Relaxed structures: Sn3GeO8

In Sn3GeO8, one Sn atom in 6 (site 2 of 2) was replaced by Ga, In or Bi. All runs used one cell of 24 atoms, in which the atoms and the lattice relaxed.

Ga substituting for Sn (site 2 of 2) in Sn3GeO8 (P2/m), 1 in 6, relaxed in PBEsol (VASP):
{"group": "C2/m", "cell": {"a": 9.319, "b": 6.223, "c": 10.431, "beta": 116.2}, "sites": [["Ga", "2d", 0, 0.5, 0.5], ["Ge", "4i", 0.2494, 0, 0.0003], ["O", "4i", 0.071, 0, 0.3391], ["O", "4i", 0.0765, 0.5, 0.3462], ["O", "4i", 0.173, 0, 0.1384], ["O", "4i", 0.1786, 0.5, 0.1414], ["O", "8j", 0.1133, 0.2518, 0.9102], ["O", "8j", 0.1438, 0.2585, 0.5983], ["Sn", "2c", 0, 0, 0.5], ["Sn", "8j", 0.1255, 0.2511, 0.2445]]}

In substituting for Sn (site 2 of 2) in Sn3GeO8 (P2/m), 1 in 6, relaxed in PBEsol (VASP):
{"group": "C2/m", "cell": {"a": 9.382, "b": 6.313, "c": 10.543, "beta": 116.12}, "sites": [["Ge", "4i", 0.2499, 0.5, 0.9994], ["In", "2d", 0, 0.5, 0.5], ["O", "4i", 0.0702, 0.5, 0.3316], ["O", "4i", 0.0782, 0, 0.3402], ["O", "4i", 0.1722, 0.5, 0.1337], ["O", "4i", 0.1765, 0, 0.1391], ["O", "8j", 0.1145, 0.2474, 0.9113], ["O", "8j", 0.1497, 0.2409, 0.6045], ["Sn", "2c", 0, 0, 0.5], ["Sn", "8j", 0.1232, 0.251, 0.2389]]}

Bi substituting for Sn (site 2 of 2) in Sn3GeO8 (P2/m), 1 in 6, spin-polarized, relaxed in PBEsol (VASP):
{"group": "C2/m", "cell": {"a": 9.408, "b": 6.374, "c": 10.561, "beta": 115.83}, "sites": [["Bi", "2d", 0, 0.5, 0.5], ["Ge", "4i", 0.2497, 0, 0.9994], ["O", "4i", 0.0694, 0.5, 0.3282], ["O", "4i", 0.0795, 0, 0.34], ["O", "4i", 0.1725, 0.5, 0.1347], ["O", "4i", 0.1828, 0, 0.1428], ["O", "8j", 0.1151, 0.2453, 0.9133], ["O", "8j", 0.1534, 0.2363, 0.6044], ["Sn", "2c", 0, 0, 0.5], ["Sn", "8j", 0.1188, 0.2492, 0.2332]]}
